Crystal record: Zr2AuZn (Pmmm)

The starting structure is a calculated one from the Alexandria database (agm003171612).

We optimised the atoms and lattice with plane-wave PBEsol in our DFT code, keeping the symmetry. For comparison we relaxed it with the hybrid HSE06 (our DFT code).

Computing times, on virtual CPUs of a shared Intel Xeon server
Method | k-points | One run
PBEsol (our DFT code) | 12×9×7 | 74 s on 1 CPU
r2SCAN (our DFT code) | 12×9×7 | 2 min on 1 CPU
OFR2 (VASP) | 12×9×7 | not given
HSE06 (our DFT code) | 10×7×6 | 1.7 min on 4 CPUs
HISS+SOC (our DFT code) | 10×7×6 | 3.4 min on 16 CPUs
One run is the wall time to compute the 4-atom cell from scratch, at fixed geometry with those k-points, plus any analysis of its bands, orbitals and charges, which differs between methods.

The plasma energy is the unscreened one, from the bands' slopes on the Fermi surface, which was sampled on a fine grid of its own, and not on the k-mesh. It is not the plasmon's energy, which is shifted by transitions between bands. Among metals that have been measured, Drude fits to optical data mostly come within 10% of such values for simple and noble metals. They are up to about 40% lower for transition metals and their compounds, and lower still for strongly correlated ones. The mean over directions is a root mean square. Spin-orbit coupling can matter with Au: in tests on metals with 5d elements, it lowered the plasma energy by 5% typically and 17% at most. The product ρλ of resistivity and mean free path follows from the Fermi surface alone, which was sampled on a fine grid of its own, and not on the k-mesh. It assumes one mean free path λ for all electrons, and gives neither ρ nor λ by itself. The smaller it is, the less resistivity a thin film's or wire's surfaces add. As a guide to real films it is rough: among metals that have been measured, fits to resistivity against thickness match it for some, and are larger for most, at times tenfold. The mean over directions is a harmonic one. Spin-orbit coupling can matter with Au: in tests on W and Pt, it raised ρλ by 10 to 25%. HSE06 tends to make a metal's bands too wide and its moments too large, so a GGA is often nearer to measurement.

The crystal is orthorhombic (Pmmm). Its primitive cell in POSCAR format:
Zr2AuZn
1.0
3.084 0 0
0 4.0195 0
0 0 5.9268
Zn Zr Au
1 2 1
Direct
0.5 0.5 0.5
0 0 0.2538
0 0 0.7462
0.5 0.5 0

Method | Formation energy (eV/atom) | Volume per atom (Å³) | Drude plasma energy (mean over directions), in eV | Resistivity times mean free path, ρλ (mean over directions), in 10⁻¹⁶ Ω m²
PBEsol | −0.406 | 18.37 | 5.54 | 7.90
HSE06 | −0.364 | 19.04 | n/a | n/a

It has no band gap in PBEsol, and the states at the Fermi level are mainly Zr d. It has none in HSE06 or HISS+SOC either.

At 0 K, PBEsol finds almost no stiffness against one strain, though HSE06 finds no imaginary vibration at the zone centre.